Crystal record: ScAl2Ga2N5 (I-4m2)

This crystal was modelled from ScIn2Ga2N5 (Imm2; itself made from InN by substitution) by replacing In by Al, then rearranging the Sc and Ga atoms into a pattern of space group Imm2.

Method
Structure relaxed by HSE06 in the program VASP. Also run on that structure: LAK (VASP). Relaxed separately: r2SCAN (VASP) and the machine-learned potential MACE-MPA-0+D3(BJ).

Computing times, on virtual CPUs of a shared Intel Xeon server
Method | k-points | One run
HSE06 (VASP) | 4×4×4 | 10 min on 16 CPUs
r2SCAN (VASP) | 8×8×8 | 4.5 min on 1 CPU
LAK (VASP) | 8×8×8 | 8 min on 1 CPU
mTASK (VASP) | 8×8×8 | 20 min on 1 CPU
HSE06+BSE (VASP) | 8×8×8 | 60 min on 16 CPUs
MACE-MPA-0+D3(BJ) | n/a | under 1 s on 1 CPU
One run is the wall time to compute the 10-atom cell from scratch, at fixed geometry with those k-points, plus any analysis of its bands, orbitals and charges, which differs between methods. Semilocal runs correct the energies, forces and stresses of HSE06 (VASP) for a coarse k-mesh, and a single run's time leaves them out. The time of a method with +BSE in its name includes its semilocal bands and screening, but not the run whose gap it borrows.

The HSE06 k-mesh is coarse, which can put its gap about 0.1 eV off.

Properties
Band gap (eV): HSE06 gives 3.69, r2SCAN gives 2.93, LAK gives 3.25
Formation energy (eV/atom): HSE06 gives −1.156, r2SCAN gives −1.258, MACE-MPA-0+D3(BJ) gives −1.162
Volume per atom (Å³): HSE06 gives 11.54, r2SCAN gives 11.59, MACE-MPA-0+D3(BJ) gives 11.58
Bulk modulus (GPa): MACE-MPA-0+D3(BJ) gives 169
Harmonic-mean electron mass (m_e): r2SCAN gives 0.583
Harmonic-mean hole mass (m_e): r2SCAN gives 0.96

In HSE06 the gap is direct; the valence edge is mainly N p. Excitons were added by the Bethe-Salpeter equation (HSE06+BSE, in VASP), on r2SCAN bands moved rigidly to the gap of HSE06. In tests, such excitons' binding energies lay 10 to 90% above those of published calculations. The ions are held still. In a polar crystal their screening weakens the real binding, at times severalfold if it is well under 1 eV. The equation's k-mesh and limited bands can put its refractive index 5% off, or 10% near the absorption edge. HSE06's gap is often 1 to 3 eV too narrow in a wide-gap crystal, and about 1 eV in a thin film, which puts the excitons too low by as much, and an index up to 15% too high. In HSE06+BSE, the lowest direct exciton's binding energy is 0.30 eV and the mean refractive index at 589 nm is 2.34. The binding energy counts from the smallest direct gap, and that exciton is dark or weak.

Stability
At 0 K, MACE-MPA-0+D3(BJ) finds no imaginary vibration in a supercell of 40 atoms.

Structure
The crystal is tetragonal (I-4m2). Its primitive cell in extended XYZ format, in Å:
10
Lattice="-3.1913 -0.0001 0 -0.0001 3.1913 0 -1.5956 -1.5957 -11.3338" pbc="T T T"
N -1.596 0 -3.384
N -3.191 1.596 -5.485
N -1.596 0 -8.116
N -3.191 1.596 -10.217
N -3.191 1.596 -1.133
Ga -1.596 1.596 -2.255
Ga -3.191 0 -0.012
Sc -1.596 1.596 -6.8
Al -3.191 0 -4.426
Al -3.191 0 -9.175

Sc has 4 N at 2.07 Å; Al has 4 N at 1.91 to 1.92 Å; Ga has 4 N at 1.95 Å.